Lu3ScAs4 (Pm-3m)

Lu3ScAs4 was built from ScAs (Fm-3m) by replacing 75% of the Sc by Lu in an ordered pattern.

The geometry is from PBEsol (VASP, 500 eV cutoff) under symmetry constraints. Values from the machine-learned potential PET-OMAD-S follow a separate relaxation.

Computing times, on virtual CPUs of a shared server
Method | k-points | One run
PBEsol (VASP) | 7×7×7 | 1.8 min on 1 CPU
PET-OMAD-S | n/a | under 1 s on 1 CPU
One run is the wall time to compute the 8-atom cell from scratch, at fixed geometry with those k-points, plus any analysis of its bands, orbitals and charges, which differs between methods.

The thermal expansion is from quasi-harmonic theory to first order, for the perfect crystal. Against 85 measured crystals, PBEsol's mean coefficient was typically 8% off in insulators and 12% in metals, mostly too low, and one time in ten a quarter off or more. The phonons were computed in supercells, with k-meshes of their own. The learned potential's expansion is only a rough guide: typically 10% off PBEsol's, and at times a third or more. The heat capacity is that of harmonic phonons and any free electrons at the static lattice, with the work of expansion. Against 97 measured crystals, PBEsol's heat capacity was typically 1.5% off, and one time in ten 5% or more.

The crystal is cubic (Pm-3m). Its primitive cell in fractional coordinates:
a, b, c = 5.573, 5.573, 5.573 Å; α, β, γ = 90°, 90°, 90°
Sc 0 0 0
Lu 0 0.5 0.5
Lu 0.5 0 0.5
Lu 0.5 0.5 0
As 0.5 0.5 0.5
As 0.5 0 0
As 0 0.5 0
As 0 0 0.5

Method | Formation energy (eV/atom) | Volume per atom (Å³) | Mean linear thermal expansion coefficient at 300 K (10⁻⁶/K) | Heat capacity at constant pressure at 300 K (J/(K·mol of atoms))
PBEsol | −1.437 | 21.64 | 10.4 | 24.1
PET-OMAD-S | −1.273 | 21.74 | 12.4 | 24.5

It has no band gap in PBEsol.

At 0 K, PBEsol finds no imaginary vibration at the zone centre. Its PBEsol energy of mixing from ScAs and LuAs in the Fm-3m structure is +11 meV/atom.